Computed properties of Ca2Ti2SnSiO10 (C2)

This crystal was derived from CaTiSiO5 (C2/c) by replacing 50% of the Si by Sn in an ordered pattern.

Method
The geometry is from HSE06 (our DFT code, 420 eV cutoff) under symmetry constraints. Values from r2SCAN (our DFT code), the machine-learned potential MACE-MPA-0 and r2SCAN+D3(BJ)-ATM (our DFT code) follow a separate relaxation.

Computing times, on virtual CPUs of a shared Intel Xeon server
Method | k-points | One run
HSE06 (our DFT code) | 3×3×2 | 3 min on 1 CPU
r2SCAN (our DFT code) | 5×5×4 | 6.1 min on 2 CPUs
r2SCAN+D3(BJ)-ATM (our DFT code) | 5×5×4 | 3.6 min on 1 CPU
TASK (VASP) | 5×5×4 | not given
B3PW91 (VASP) | 3×3×2 | not given
MACE-MPA-0 | n/a | 1.2 s on 1 CPU
One run is the wall time to compute the 16-atom cell from scratch, at fixed geometry with those k-points, plus any analysis of its bands, orbitals and charges, which differs between methods. Semilocal runs correct the energies, forces and stresses of HSE06 (our DFT code) for a coarse k-mesh, and a single run's time leaves them out.

The HSE06 k-mesh is coarse, which can put its gap about 0.05 eV off.

Structure
The crystal is monoclinic (C2). Its primitive cell in extended XYZ format, in Å:
16
Lattice="3.3929 -4.4466 -0.0225 3.3929 4.4466 -0.0225 -2.9824 0 6.6019" pbc="T T T"
O 1.156 -3.932 4.929
O 2.647 3.883 1.628
O 3.637 -2.54 0.711
O -0.116 2.629 6.015
O 1.658 -2.54 2.544
O 2.428 2.629 3.842
O 3.496 -0.588 2.608
O 0.354 0.413 3.756
O 1.798 -0.588 0.648
O 1.958 0.413 6.102
Sn 1.156 1.707 4.929
Si 2.647 -1.582 1.628
Ca 1.156 -1.579 4.929
Ca 2.647 1.586 1.628
Ti 1.941 -4.403 3.226
Ti 3.353 -4.403 0.03

Ca has 7 O at 2.30 to 2.62 Å; Ti has 6 O at 1.85 to 2.03 Å; Si has 4 O at 1.63 to 1.65 Å.

Stability
At 0 K, HSE06 finds it unstable, with imaginary vibration at the zone centre (down to 178i cm⁻¹).

Properties
Method | Band gap (eV) | Formation energy (eV/atom) | Volume per atom (Å³) | Harmonic-mean electron mass (m_e)
HSE06 | 4.35 | −2.841 | 12.41 | n/a
r2SCAN | 3.12 | −2.987 | 12.39 | 1.177
MACE-MPA-0 | n/a | −2.891 | 12.84 | n/a
r2SCAN+D3(BJ)-ATM | 3.14 | −3.019 | 12.27 | 1.169

In HSE06 the gap is indirect.